Relaxed structures: NbWS2Se2

Biaxial strain was applied to a sheet of NbWS2Se2 in its plane. Positive strain is tensile. Only the atoms relaxed in the strained cells.

A sheet of NbWS2Se2, relaxed in PBEsol (GPAW):
6
Lattice="5.7041 0 0 0 3.2873 0 0 0 16.3697" pbc="T T F"
Se 3.834 0 6.493
S 0.918 1.644 6.656
W 0.025 0 8.183
Nb 2.828 1.644 8.183
S 0.918 1.644 9.71
Se 3.834 0 9.873

A sheet of NbWS2Se2, -0.75% biaxial strain in its plane, relaxed in PBEsol (GPAW):
6
Lattice="5.6616 0 0 0 3.2626 0 0 0 16.3697" pbc="T T F"
Se 3.803 0 6.478
S 0.914 1.631 6.651
W 0.017 0 8.183
Nb 2.814 1.631 8.183
S 0.914 1.631 9.715
Se 3.803 0 9.888

A sheet of NbWS2Se2, +0.75% biaxial strain in its plane, relaxed in PBEsol (GPAW):
6
Lattice="5.7472 0 0 0 3.3119 0 0 0 16.3697" pbc="T T F"
Se 3.865 0 6.506
S 0.923 1.656 6.662
W 0.03 0 8.183
Nb 2.845 1.656 8.183
S 0.923 1.656 9.704
Se 3.865 0 9.86

A sheet of NbWS2Se2, +1.5% biaxial strain in its plane, relaxed in PBEsol (GPAW):
6
Lattice="5.7899 0 0 0 3.3365 0 0 0 16.3697" pbc="T T F"
Se 3.896 0 6.518
S 0.928 1.668 6.668
W 0.034 0 8.183
Nb 2.862 1.668 8.183
S 0.928 1.668 9.698
Se 3.896 0 9.848
